Relaxed structures: AuGaTe2

In AuGaTe2, every Te atom was replaced by S or Se. Each began in the structure of AuGaTe2, and the atoms and the lattice relaxed within its symmetry.

AuGaS2 (P3m1), unstable to distortion according to a learned potential, relaxed in PBE (Quantum ESPRESSO):
{"group": "P3m1", "cell": {"a": 3.927, "c": 6.678}, "sites": [["Au", "1b", "1/3", "2/3", 0.5139], ["Ga", "1a", 0, 0, 0.0169], ["S", "1a", 0, 0, 0.3489], ["S", "1b", "1/3", "2/3", 0.872]]}
